Relaxed structures: MgCN2

Shear strain was applied to MgCN2 between [1-100] and [0001]. The strain is the decrease of the right angle between them, in hundredths of a radian. Indices refer to the conventional cell of the ordered crystal (P63/mmc). Only the atoms relaxed in the strained cells.

MgCN2 (P63/mmc), relaxed in OFR2 (VASP):
{"group": "P6_3/mmc", "cell": {"a": 3.245, "c": 9.424}, "sites": [["C", "2c", "1/3", "2/3", 0.25], ["Mg", "2a", 0, 0, 0], ["N", "4f", "1/3", "2/3", 0.1186]]}

MgCN2 (P63/mmc), relaxed in LDA (CP2K):
{"group": "P6_3/mmc", "cell": {"a": 3.232, "c": 9.404}, "sites": [["C", "2c", "1/3", "2/3", 0.25], ["Mg", "2a", 0, 0, 0], ["N", "4f", "1/3", "2/3", 0.1196]]}

MgCN2 (P63/mmc), +2.25% shear strain between [1-100] and [0001], relaxed in r2SCAN (our DFT code):
{"group": "C2/m", "cell": {"a": 5.651, "b": 3.262, "c": 9.422, "beta": 91.29}, "sites": [["C", "4i", 0.1666, 0.5, 0.25], ["Mg", "2a", 0, 0, 0], ["Mg", "2c", 0, 0, 0.5], ["N", "4i", 0.1615, 0.5, 0.3797], ["N", "4i", 0.1718, 0.5, 0.1203]]}

MgCN2 (P63/mmc), +2.25% shear strain between [1-100] and [0001], relaxed in PBEsol (our DFT code):
{"group": "C2/m", "cell": {"a": 5.646, "b": 3.26, "c": 9.436, "beta": 91.29}, "sites": [["C", "4i", 0.1666, 0.5, 0.25], ["Mg", "2a", 0, 0, 0], ["Mg", "2c", 0, 0, 0.5], ["N", "4i", 0.1614, 0.5, 0.3802], ["N", "4i", 0.1719, 0.5, 0.1198]]}

MgCN2 (P63/mmc), +2.25% shear strain between [1-100] and [0001], relaxed in OFR2 (VASP):
{"group": "C2/m", "cell": {"a": 5.621, "b": 3.245, "c": 9.425, "beta": 91.29}, "sites": [["C", "4i", 0.1666, 0.5, 0.25], ["Mg", "2a", 0, 0, 0], ["Mg", "2c", 0, 0, 0.5], ["N", "4i", 0.1612, 0.5, 0.3813], ["N", "4i", 0.172, 0.5, 0.1187]]}

MgCN2 (P63/mmc), +2.25% shear strain between [1-100] and [0001], relaxed in LDA (CP2K):
{"group": "C2/m", "cell": {"a": 5.597, "b": 3.231, "c": 9.405, "beta": 91.29}, "sites": [["C", "4i", 0.1666, 0.5, 0.25], ["Mg", "2a", 0, 0, 0], ["Mg", "2c", 0, 0, 0.5], ["N", "4i", 0.1615, 0.5, 0.3803], ["N", "4i", 0.1718, 0.5, 0.1197]]}

MgCN2 (P63/mmc), +4.5% shear strain between [1-100] and [0001], relaxed in r2SCAN (our DFT code):
{"group": "C2/m", "cell": {"a": 5.652, "b": 3.262, "c": 9.424, "beta": 92.58}, "sites": [["C", "4i", 0.1665, 0.5, 0.25], ["Mg", "2a", 0, 0, 0], ["Mg", "2c", 0, 0, 0.5], ["N", "4i", 0.1564, 0.5, 0.3794], ["N", "4i", 0.1767, 0.5, 0.1206]]}

MgCN2 (P63/mmc), +4.5% shear strain between [1-100] and [0001], relaxed in PBEsol (our DFT code):
{"group": "C2/m", "cell": {"a": 5.647, "b": 3.26, "c": 9.438, "beta": 92.58}, "sites": [["C", "4i", 0.1666, 0.5, 0.25], ["Mg", "2a", 0, 0, 0], ["Mg", "2c", 0, 0, 0.5], ["N", "4i", 0.1562, 0.5, 0.3799], ["N", "4i", 0.177, 0.5, 0.1201]]}

MgCN2 (P63/mmc), +4.5% shear strain between [1-100] and [0001], relaxed in OFR2 (VASP):
{"group": "C2/m", "cell": {"a": 5.622, "b": 3.245, "c": 9.426, "beta": 92.58}, "sites": [["C", "4i", 0.1666, 0.5, 0.25], ["Mg", "2a", 0, 0, 0], ["Mg", "2c", 0, 0, 0.5], ["N", "4i", 0.156, 0.5, 0.381], ["N", "4i", 0.1771, 0.5, 0.1191]]}

MgCN2 (P63/mmc), +4.5% shear strain between [1-100] and [0001], relaxed in LDA (CP2K):
{"group": "C2/m", "cell": {"a": 5.598, "b": 3.231, "c": 9.406, "beta": 92.58}, "sites": [["C", "4i", 0.1665, 0.5, 0.25], ["Mg", "2a", 0, 0, 0], ["Mg", "2c", 0, 0, 0.5], ["N", "4i", 0.1564, 0.5, 0.38], ["N", "4i", 0.1767, 0.5, 0.12]]}

MgCN2 (P63/mmc), +6.75% shear strain between [1-100] and [0001], relaxed in r2SCAN (our DFT code):
{"group": "C2/m", "cell": {"a": 5.654, "b": 3.262, "c": 9.427, "beta": 93.87}, "sites": [["C", "4i", 0.1664, 0.5, 0.25], ["Mg", "2a", 0, 0, 0], ["Mg", "2c", 0, 0, 0.5], ["N", "4i", 0.1518, 0.5, 0.3789], ["N", "4i", 0.1812, 0.5, 0.1211]]}

MgCN2 (P63/mmc), +6.75% shear strain between [1-100] and [0001], relaxed in PBEsol (our DFT code):
{"group": "C2/m", "cell": {"a": 5.649, "b": 3.26, "c": 9.441, "beta": 93.87}, "sites": [["C", "4i", 0.1664, 0.5, 0.25], ["Mg", "2a", 0, 0, 0], ["Mg", "2c", 0, 0, 0.5], ["N", "4i", 0.1513, 0.5, 0.3794], ["N", "4i", 0.1816, 0.5, 0.1206]]}

MgCN2 (P63/mmc), +6.75% shear strain between [1-100] and [0001], relaxed in OFR2 (VASP):
{"group": "C2/m", "cell": {"a": 5.624, "b": 3.245, "c": 9.429, "beta": 93.87}, "sites": [["C", "4i", 0.1664, 0.5, 0.25], ["Mg", "2a", 0, 0, 0], ["Mg", "2c", 0, 0, 0.5], ["N", "4i", 0.1511, 0.5, 0.3805], ["N", "4i", 0.1818, 0.5, 0.1196]]}

MgCN2 (P63/mmc), +6.75% shear strain between [1-100] and [0001], relaxed in LDA (CP2K):
{"group": "C2/m", "cell": {"a": 5.6, "b": 3.231, "c": 9.409, "beta": 93.87}, "sites": [["C", "4i", 0.1664, 0.5, 0.25], ["Mg", "2a", 0, 0, 0], ["Mg", "2c", 0, 0, 0.5], ["N", "4i", 0.1517, 0.5, 0.3795], ["N", "4i", 0.1811, 0.5, 0.1205]]}
